Relaxed structures: Au5CuSn6

The amount of Zn in Au5CuSn6 was varied, by putting it in place of one Au atom (site 2 of 3) in cells of 24 and 12 atoms. In each cell the atoms and the lattice relaxed.

Au5CuSn6 (R-3), relaxed in PBEsol (SIESTA):
{"group": "R-3", "cell": {"a": 7.498, "c": 16.398}, "sites": [["Au", "3b", 0, 0, 0.5], ["Au", "6c", 0, 0, 0.1617], ["Au", "6c", 0, 0, 0.3316], ["Cu", "3a", 0, 0, 0], ["Sn", "18f", 0, 0.6721, 0.0809]]}

Zn substituting for Au (site 2 of 3) in Au5CuSn6 (R-3), 10% Zn, relaxed in PBE (VASP):
24
Lattice="-3.8157 -6.6089 0 7.6313 0 0 0 4.406 10.9584" pbc="T T T"
Zn 0 -4.406 0.036
Cu 0 0 0.001
Sn -2.579 -4.446 1.322
Sn 1.255 -2.152 1.322
Sn 5.14 -0.011 1.322
Au 0 -4.406 2.713
Au 3.816 -2.203 2.743
Au 0 0 2.667
Sn 2.486 -4.413 4.132
Sn -1.237 -2.249 4.132
Sn 2.566 0.054 4.132
Cu 0 -4.406 5.443
Au 3.816 -2.203 5.508
Au 0 0 5.49
Sn 1.244 -2.219 6.831
Sn 5.088 0.032 6.831
Sn 1.3 2.187 6.831
Au 3.816 2.203 8.103
Au 3.816 -2.203 8.303
Au 0 0 8.348
Sn -1.322 -2.218 9.631
Sn 2.582 -0.036 9.631
Sn 6.372 2.254 9.631
Au 3.816 2.203 10.92

Zn substituting for Au (site 2 of 3) in Au5CuSn6 (R-3), 10% Zn, relaxed in PBEsol (SIESTA):
24
Lattice="-3.7634 -6.5184 0 7.5268 0 0 0 4.3456 10.7889" pbc="T T T"
Zn 0 -4.346 0.03
Cu 0 0 0.002
Sn -2.533 -4.386 1.295
Sn 1.231 -2.132 1.295
Sn 5.065 0 1.295
Au 0 0 2.627
Au 0 -4.346 2.673
Au 3.763 -2.173 2.698
Sn 2.454 -4.353 4.07
Sn -1.22 -2.217 4.07
Sn 2.53 0.052 4.07
Cu 0 -4.346 5.36
Au 3.763 -2.173 5.422
Au 0 0 5.404
Sn 1.231 -2.191 6.725
Sn 5.014 0.03 6.725
Sn 1.282 2.162 6.725
Au 3.763 2.173 7.984
Au 3.763 -2.173 8.175
Au 0 0 8.207
Sn -1.299 -2.178 9.489
Sn 2.536 -0.036 9.489
Sn 6.29 2.214 9.489
Au 3.763 2.173 10.752

Zn substituting for Au (site 2 of 3) in Au5CuSn6 (R-3), 20% Zn, relaxed in PBE (VASP):
12
Lattice="3.8295 2.211 5.4125 -3.8295 2.211 5.4125 0 -4.4219 5.4125" pbc="T T T"
Au 0 0 2.62
Au 0 0 5.423
Sn 1.225 -2.236 6.736
Sn -2.549 0.057 6.736
Sn 1.324 2.179 6.736
Au 0 0 8.255
Sn -1.352 -2.234 9.498
Sn 2.611 -0.054 9.498
Sn -1.259 2.288 9.498
Zn 0 0 10.855
Au 0 0 13.486
Cu 0 0 16.204

Zn substituting for Au (site 2 of 3) in Au5CuSn6 (R-3), 20% Zn, relaxed in r2SCAN (VASP):
12
Lattice="3.778 2.1812 5.3643 -3.778 2.1812 5.3643 0 -4.3625 5.3643" pbc="T T T"
Au 0 0 2.595
Au 0 0 5.376
Sn 1.213 -2.207 6.675
Sn -2.517 0.053 6.675
Sn 1.305 2.153 6.675
Au 0 0 8.184
Sn -1.335 -2.202 9.416
Sn 2.575 -0.055 9.416
Sn -1.24 2.257 9.416
Zn 0 0 10.756
Au 0 0 13.363
Cu 0 0 16.059

Zn substituting for Au (site 2 of 3) in Au5CuSn6 (R-3), 20% Zn, relaxed in PBEsol (SIESTA):
12
Lattice="3.7772 2.1808 5.329 -3.7772 2.1808 5.329 0 -4.3615 5.329" pbc="T T T"
Au 0 0 2.58
Au 0 0 5.337
Sn 1.223 -2.205 6.63
Sn -2.521 0.043 6.63
Sn 1.298 2.162 6.63
Au 0 0 8.117
Sn -1.324 -2.197 9.353
Sn 2.565 -0.048 9.353
Sn -1.241 2.245 9.353
Zn 0 0 10.69
Au 0 0 13.288
Cu 0 0 15.956
